Relaxed structures: BiSbSe2I2

Sheets with different numbers of layers were taken from layered BiSbSe2I2, stacked as in the bulk. Each sheet stands free in vacuum, and its atoms and in-plane lattice relaxed.

A sheet of BiSbSe2I2 (P21/m), 1 layer, relaxed in PBE+D3(BJ) (GPAW):
12
Lattice="4.1712 0 0 0 12.1158 0 0 0 17.5205" pbc="T T F"
I 3.128 6.361 5.128
I 1.043 2.176 5.918
Bi 1.043 5.223 7.151
Se 3.128 11.031 7.463
Sb 3.128 1.529 8.255
Se 1.043 7.722 8.504
Se 3.128 4.394 9.017
Sb 1.043 10.587 9.265
Se 1.043 1.085 10.058
Bi 3.128 6.893 10.369
I 3.128 9.94 11.602
I 1.043 5.755 12.393

A sheet of BiSbSe2I2 (P21/m), 2 layers, relaxed in PBE+D3(BJ) (GPAW):
24
Lattice="4.1684 0 0 0 13.4321 0 0 0 24.1936" pbc="T T F"
I 1.042 2.478 6.357
I 3.126 9.371 6.436
Bi 1.042 7.021 7.159
Se 3.126 12.869 7.214
Se 3.126 5.289 8.054
Sb 3.126 1.742 8.542
Sb 1.042 11.766 8.716
Se 1.042 8.112 9.616
Se 1.042 0.576 10.07
Bi 3.126 6.367 10.605
I 1.042 3.985 10.96
I 3.126 10.951 11.033
I 3.126 1.424 13.234
I 1.042 7.891 13.161
Bi 1.042 12.474 13.588
Se 3.126 4.833 14.123
Se 3.126 10.73 14.578
Sb 3.126 7.075 15.477
Sb 1.042 3.668 15.652
Se 1.042 0.121 16.14
Se 1.042 5.973 16.98
Bi 3.126 11.821 17.035
I 3.126 2.931 17.837
I 1.042 9.471 17.757
